Relaxed structures: ZrSnSSe3

Superlattices of ZrSnSSe3 and ZrTiSSe3 were built with (001) interfaces. Each has n planes of Sn and then n of Ti, and n was varied. Indices refer to the conventional cell of the ordered crystal (Cm). Each stands free: its atoms and lattice relaxed, so the two kinds of layer share one in-plane lattice. The two pure crystals are given unstrained, in the same structure.

Zr2TiSnS2Se6 (Cm), 1 + 1 superlattice, relaxed in rVV10:
{"group": "Cm", "cell": {"a": 13.84, "b": 3.748, "c": 13.076, "beta": 117.97}, "sites": [["S", "2a", 0.114, 0.5, 0.4684], ["S", "2a", 0.1175, 0.5, 0.9899], ["Se", "2a", 0.1296, 0, 0.2238], ["Se", "2a", 0.1408, 0, 0.7365], ["Se", "2a", 0.3615, 0.5, 0.2546], ["Se", "2a", 0.3694, 0, 0.5311], ["Se", "2a", 0.3735, 0, 0.0092], ["Se", "2a", 0.3801, 0.5, 0.778], ["Sn", "2a", 0.4926, 0.5, 0.494], ["Ti", "2a", 0.0036, 0, 0.0004], ["Zr", "2a", 0.0201, 0.5, 0.7724], ["Zr", "2a", 0.4974, 0, 0.2418]]}

Zr2TiSnS2Se6 (Cm), 1 + 1 superlattice, relaxed in HSE06+D3(BJ):
{"group": "Cm", "cell": {"a": 13.387, "b": 3.648, "c": 12.676, "beta": 118.04}, "sites": [["S", "2a", 0.1169, 0.5, 0.4729], ["S", "2a", 0.1203, 0.5, 0.9909], ["Se", "2a", 0.1306, 0, 0.2247], ["Se", "2a", 0.1433, 0, 0.7351], ["Se", "2a", 0.3594, 0.5, 0.257], ["Se", "2a", 0.3683, 0, 0.5266], ["Se", "2a", 0.3709, 0, 0.0079], ["Se", "2a", 0.378, 0.5, 0.7765], ["Sn", "2a", 0.4946, 0.5, 0.4959], ["Ti", "2a", 0.0029, 0, 0.0003], ["Zr", "2a", 0.0186, 0.5, 0.7696], ["Zr", "2a", 0.4963, 0, 0.2427]]}

Zr2TiSnS2Se6 (Cm), 2 + 2 superlattice, relaxed in r2SCAN+D3(BJ):
{"group": "Cm", "cell": {"a": 13.829, "b": 3.702, "c": 22.932, "beta": 94.79}, "sites": [["S", "2a", 0.1201, 0.5, 0.0121], ["S", "2a", 0.1281, 0, 0.5078], ["S", "2a", 0.3704, 0.5, 0.2523], ["S", "2a", 0.3778, 0, 0.7692], ["Se", "2a", 0.0144, 0, 0.8933], ["Se", "2a", 0.0201, 0.5, 0.3796], ["Se", "2a", 0.1103, 0, 0.7394], ["Se", "2a", 0.1194, 0.5, 0.2398], ["Se", "2a", 0.2346, 0.5, 0.8742], ["Se", "2a", 0.2421, 0, 0.3568], ["Se", "2a", 0.2664, 0, 0.1355], ["Se", "2a", 0.2717, 0.5, 0.637], ["Se", "2a", 0.3584, 0.5, 0.4817], ["Se", "2a", 0.3696, 0, 0.9985], ["Se", "2a", 0.4877, 0.5, 0.115], ["Se", "2a", 0.4923, 0, 0.616], ["Sn", "2a", 0.2481, 0.5, 0.756], ["Sn", "2a", 0.4956, 0, 0.4989], ["Ti", "2a", 0.003, 0, 0.0037], ["Ti", "2a", 0.2512, 0, 0.2464], ["Zr", "2a", 0.127, 0.5, 0.1229], ["Zr", "2a", 0.1345, 0, 0.6193], ["Zr", "2a", 0.3743, 0, 0.8833], ["Zr", "2a", 0.3829, 0.5, 0.3611]]}

Zr2TiSnS2Se6 (Cm), 2 + 2 superlattice, relaxed in rVV10:
{"group": "Cm", "cell": {"a": 13.865, "b": 3.737, "c": 23.134, "beta": 93.33}, "sites": [["S", "2a", 0.1242, 0.5, 0.012], ["S", "2a", 0.1254, 0, 0.508], ["S", "2a", 0.3684, 0.5, 0.2514], ["S", "2a", 0.3859, 0, 0.7696], ["Se", "2a", 0.0154, 0.5, 0.3768], ["Se", "2a", 0.0235, 0, 0.8929], ["Se", "2a", 0.1088, 0, 0.7388], ["Se", "2a", 0.1149, 0.5, 0.2396], ["Se", "2a", 0.2338, 0, 0.3564], ["Se", "2a", 0.24, 0.5, 0.8774], ["Se", "2a", 0.2682, 0, 0.1341], ["Se", "2a", 0.2751, 0.5, 0.6344], ["Se", "2a", 0.3463, 0.5, 0.4806], ["Se", "2a", 0.3714, 0, 0.9987], ["Se", "2a", 0.4862, 0.5, 0.1156], ["Se", "2a", 0.4919, 0, 0.6204], ["Sn", "2a", 0.2513, 0.5, 0.7569], ["Sn", "2a", 0.4876, 0, 0.5015], ["Ti", "2a", 0.0068, 0, 0.0037], ["Ti", "2a", 0.25, 0, 0.2468], ["Zr", "2a", 0.1276, 0.5, 0.1229], ["Zr", "2a", 0.1371, 0, 0.6182], ["Zr", "2a", 0.3787, 0.5, 0.3608], ["Zr", "2a", 0.3816, 0, 0.8824]]}

Zr2TiSnS2Se6 (Cm), 2 + 2 superlattice, relaxed in HSE06+D3(BJ):
{"group": "Cm", "cell": {"a": 13.396, "b": 3.648, "c": 22.408, "beta": 93.6}, "sites": [["S", "2a", 0.1248, 0.5, 0.0106], ["S", "2a", 0.1299, 0, 0.5062], ["S", "2a", 0.373, 0.5, 0.2511], ["S", "2a", 0.382, 0, 0.7669], ["Se", "2a", 0.0205, 0, 0.8918], ["Se", "2a", 0.0227, 0.5, 0.3787], ["Se", "2a", 0.1072, 0, 0.7412], ["Se", "2a", 0.115, 0.5, 0.2412], ["Se", "2a", 0.2333, 0.5, 0.8756], ["Se", "2a", 0.2371, 0, 0.3583], ["Se", "2a", 0.2705, 0, 0.1346], ["Se", "2a", 0.275, 0.5, 0.6354], ["Se", "2a", 0.3533, 0.5, 0.4836], ["Se", "2a", 0.3673, 0, 0.9993], ["Se", "2a", 0.484, 0.5, 0.1159], ["Se", "2a", 0.4883, 0, 0.6182], ["Sn", "2a", 0.2485, 0.5, 0.7558], ["Sn", "2a", 0.4942, 0, 0.4993], ["Ti", "2a", 0.0038, 0, 0.0036], ["Ti", "2a", 0.2504, 0, 0.2466], ["Zr", "2a", 0.1272, 0.5, 0.1228], ["Zr", "2a", 0.1338, 0, 0.6194], ["Zr", "2a", 0.3769, 0, 0.8824], ["Zr", "2a", 0.3815, 0.5, 0.3615]]}

ZrTiSSe3 (Cm), relaxed in rVV10:
{"group": "Cm", "cell": {"a": 13.684, "b": 3.669, "c": 6.363, "beta": 117.0}, "sites": [["S", "2a", 0.3862, 0, 0.7369], ["Se", "2a", 0.1267, 0.5, 0.2834], ["Se", "2a", 0.13, 0, 0.8028], ["Se", "2a", 0.365, 0.5, 0.187], ["Ti", "2a", 0.4969, 0.5, 0.9921], ["Zr", "2a", 0.4952, 0, 0.4978]]}

ZrTiSSe3 (Cm), relaxed in HSE06+D3(BJ):
{"group": "Cm", "cell": {"a": 13.166, "b": 3.575, "c": 6.2, "beta": 117.43}, "sites": [["S", "2a", 0.3818, 0, 0.7331], ["Se", "2a", 0.13, 0.5, 0.2856], ["Se", "2a", 0.133, 0, 0.8066], ["Se", "2a", 0.3622, 0.5, 0.1822], ["Ti", "2a", 0.498, 0.5, 0.9943], ["Zr", "2a", 0.495, 0, 0.4982]]}
